Crystal record: RuCo2Ni3Al6 (P2/m)

The starting structure is that of CoNiAl2 (P4/mmm), with 1/3 of the Co replaced by Ru in one ordered arrangement.

Method
We optimised the atoms and lattice with plane-wave PBEsol in our DFT code, keeping the symmetry. We then ran MGGAC (VASP) and r2SCAN (VASP) on the result. For comparison we relaxed it with the machine-learned potential SevenNet-l3i5.

Computing times, on virtual CPUs of a shared AMD EPYC server
Method | k-points | One run
PBEsol (our DFT code) | 5×10×4 | 1.8 min on 1 CPU
MGGAC (VASP) | 5×10×4 | not given
r2SCAN (VASP) | 5×10×4 | not given
HISS (our DFT code) | 5×10×4 | 96 s on 8 CPUs
HSE06 (our DFT code) | 5×10×4 | 1.7 min on 8 CPUs
SevenNet-l3i5 | n/a | under 1 s on 1 CPU
PBEsol+DMFT (w2dynamics) | 12×6×4 | not given
One run is the wall time to compute the 12-atom cell from scratch, at fixed geometry with those k-points, plus any analysis of its bands, orbitals and charges, which differs between methods. DMFT's k-points and times are for primitive cells, which can have fewer atoms, and one run covers its bands and all the iterations of its loop.

MGGAC is a meta-GGA whose exchange comes from a model hole and depends on the kinetic energy density alone. The density of states is a broadened average over interpolated bands, and can be 20% or more from the value at the Fermi level itself. The spins were started parallel, and another order may lie lower.

Properties
Property | Method and value
Formation energy (eV/atom) | PBEsol gives −0.654, SevenNet-l3i5 gives −0.682
Bulk modulus (GPa) | PBEsol gives 185, SevenNet-l3i5 gives 190
Density of states within 0.4 eV of E_F (states/eV per atom) | PBEsol gives 0.43, MGGAC gives 0.34, r2SCAN gives 0.35
Shear modulus (GPa) | PBEsol gives 91, SevenNet-l3i5 gives 59

Stability
At 0 K, PBEsol finds no imaginary vibration at the zone centre.

Structure
The crystal is monoclinic (P2/m). Its primitive cell in extended XYZ format, in Å:
12
Lattice="6.3155 0 0.0139 0 2.9383 0 -2.4229 0 7.6611" pbc="T T T"
Al -1.187 0 7.04
Al 1.361 0 5.789
Al 3.869 0 4.513
Al 0.024 0 3.162
Al 2.531 0 1.886
Al 5.08 0 0.635
Co 0.627 1.469 1.248
Co 3.265 1.469 6.427
Ni -0.574 1.469 5.134
Ni 4.466 1.469 2.541
Ni 3.158 1.469 0.007
Ru 1.946 1.469 3.837